Trigonal NbRuO4 from first principles

NbRuO4 was built from HfRuO4 (R-3m; itself made from RuO2 by substitution) by replacing Hf by Nb.

The geometry is from PBEsol (Quantum ESPRESSO, 45 Ry cutoff) under symmetry constraints. Values from the machine-learned potential MACE-MPA-0 and r2SCAN (VASP) follow a separate relaxation.

Computing times, on virtual CPUs of a shared server
Method | k-points | One run
PBEsol (Quantum ESPRESSO) | 13×13×13 | 2.5 min on 6 CPUs
r2SCAN (VASP) | 13×13×13 | not given
MACE-MPA-0 | n/a | under 1 s on 1 CPU
One run is the wall time to compute the 6-atom cell from scratch, at fixed geometry with those k-points, plus any analysis of its bands, orbitals and charges, which differs between methods.

The density of states is a broadened average over interpolated bands, and can be 20% or more from the value at the Fermi level itself.

The crystal is trigonal (R-3m). Its primitive cell in extended XYZ format, in Å:
6
Lattice="-3.4425 0 0 1.7212 -2.9813 0 1.7212 0.9938 5.6386" pbc="T T T"
O 0 0 2.121
O -1.721 -0.994 0.726
O 1.721 -0.994 4.913
O 0 -1.988 3.518
Ru 1.721 -0.994 2.819
Nb 0 0 0

At 0 K, PBEsol finds no imaginary vibration at the zone centre, though MACE-MPA-0 finds it unstable, with imaginary vibration in a supercell of 48 atoms (down to 184i cm⁻¹).

Property | Method and value
Formation energy (eV/atom) | PBEsol gives −1.674, MACE-MPA-0 gives −1.658
Volume per atom (Å³) | PBEsol gives 9.64, MACE-MPA-0 gives 10.33, r2SCAN gives 9.85
Bulk modulus (GPa) | MACE-MPA-0 gives 274
Density of states at E_F (states/eV per atom) | PBEsol gives 0.91, r2SCAN gives 0.96
Highest phonon at Γ (cm⁻¹) | PBEsol gives 567, MACE-MPA-0 gives 514, r2SCAN gives 573

It has no band gap in PBEsol, and the states at the Fermi level are mainly Nb d and Ru d.